Relaxed structures: Hf2TiVO8

Biaxial strain was applied to Hf2TiVO8 in the (001) plane. Positive strain is tensile. Indices refer to the conventional cell of the ordered crystal (C2/m). The atoms and the rest of the lattice relaxed, so that the only stress is the imposed one.

Hf2TiVO8 (C2/m), -0.8% biaxial strain in the (001) plane, spin-polarized, relaxed in PBEsol (VASP):
{"group": "C2/m", "cell": {"a": 9.259, "b": 6.122, "c": 4.713, "beta": 90.57}, "sites": [["Hf", "4f", 0.25, 0.25, 0.5], ["O", "4i", 0.1443, 0.5, 0.2919], ["O", "4i", 0.1457, 0, 0.3008], ["O", "8j", 0.0953, 0.2519, 0.8159], ["Ti", "2a", 0, 0, 0], ["V", "2b", 0, 0.5, 0]]}

Hf2TiVO8 (C2/m), -1.6% biaxial strain in the (001) plane, spin-polarized, relaxed in PBEsol (VASP):
{"group": "C2/m", "cell": {"a": 9.184, "b": 6.072, "c": 4.76, "beta": 90.48}, "sites": [["Hf", "4f", 0.25, 0.25, 0.5], ["O", "4i", 0.1424, 0.5, 0.2952], ["O", "4i", 0.1431, 0, 0.3042], ["O", "8j", 0.0976, 0.2525, 0.8197], ["Ti", "2a", 0, 0, 0], ["V", "2b", 0, 0.5, 0]]}

Hf2TiVO8 (C2/m), -2.4% biaxial strain in the (001) plane, spin-polarized, relaxed in PBEsol (VASP):
{"group": "C2/m", "cell": {"a": 9.109, "b": 6.023, "c": 4.807, "beta": 90.4}, "sites": [["Hf", "4f", 0.25, 0.25, 0.5], ["O", "4i", 0.1403, 0.5, 0.2989], ["O", "4i", 0.1403, 0, 0.3078], ["O", "8j", 0.1001, 0.253, 0.8236], ["Ti", "2a", 0, 0, 0], ["V", "2b", 0, 0.5, 0]]}

Hf2TiVO8 (C2/m), -2.4% biaxial strain in the (001) plane, other dimensions held, spin-polarized, relaxed in PBEsol (VASP):
{"group": "C2/m", "cell": {"a": 9.11, "b": 6.023, "c": 4.664, "beta": 90.63}, "sites": [["Hf", "4f", 0.25, 0.25, 0.5], ["O", "4i", 0.139, 0.5, 0.3003], ["O", "4i", 0.1393, 0, 0.3098], ["O", "8j", 0.1005, 0.2527, 0.8246], ["Ti", "2a", 0, 0, 0], ["V", "2b", 0, 0.5, 0]]}
